Tetragonal PbAl2Te4 from first principles

This crystal was built from BaAl2Te4 (I422) by replacing Ba by Pb.

The geometry is from PBEsol (Quantum ESPRESSO, 40 Ry cutoff) under symmetry constraints. Single-point runs followed with G0W0@PBE (VASP). Values from the machine-learned potential PET-OMat-S follow a separate relaxation.

Computing times, on virtual CPUs of a shared server
Method | k-points | One run
PBEsol (Quantum ESPRESSO) | 4×4×4 | 1.8 min on 1 CPU
SCAN (VASP) | 4×4×4 | not given
HSE06@PBE (GPAW) | 3×3×3 | not given
G0W0@PBE (VASP) | 2×2×2 | not given
PET-OMat-S | n/a | under 1 s on 1 CPU
One run is the wall time to compute the 7-atom cell from scratch, at fixed geometry with those k-points, plus any analysis of its bands, orbitals and charges, which differs between methods.

A machine-learned potential finds that this structure, once disturbed, distorts and gains at least 10 meV per atom. The G0W0@PBE k-mesh misses a band edge, which was reached by a step of 0.59 eV along the PBEsol bands. Spin-orbit coupling is left out of the properties listed below, though the crystal holds Pb and Te. In PBEsol, the conduction edge lies off the points of symmetry and was only roughly located, which at times puts the electron mass 10% or more off.

The crystal is tetragonal (I422). Its primitive cell in extended XYZ format, in Å:
7
Lattice="-4.0348 4.0348 3.3193 4.0348 -4.0348 3.3193 4.0348 4.0348 -3.3193" pbc="T T T"
Al 4.035 0 0
Al 0 4.035 0
Te 5.486 -1.451 1.66
Te -1.451 2.584 1.66
Te 1.451 5.486 1.66
Te 2.584 1.451 1.66
Pb 0 0 0

Property | Method and value
Band gap (eV) | PBEsol gives 0.80, G0W0@PBE gives 1.09
Formation energy (eV/atom) | PBEsol gives −0.372, PET-OMat-S gives −0.418
Volume per atom (Å³) | PBEsol gives 30.88, PET-OMat-S gives 33.31
Bulk modulus (GPa) | PBEsol gives 32
Harmonic-mean electron mass (m_e) | PBEsol gives 0.155

In PBEsol the gap is indirect; the valence edge is mainly Te p; the conduction edge is mainly Pb p. The hybrid HSE06@PBE in the program GPAW disagrees on the band gap, giving 1.45 eV.

At 0 K, PBEsol finds it unstable, with imaginary vibration at the zone centre (down to 28i cm⁻¹).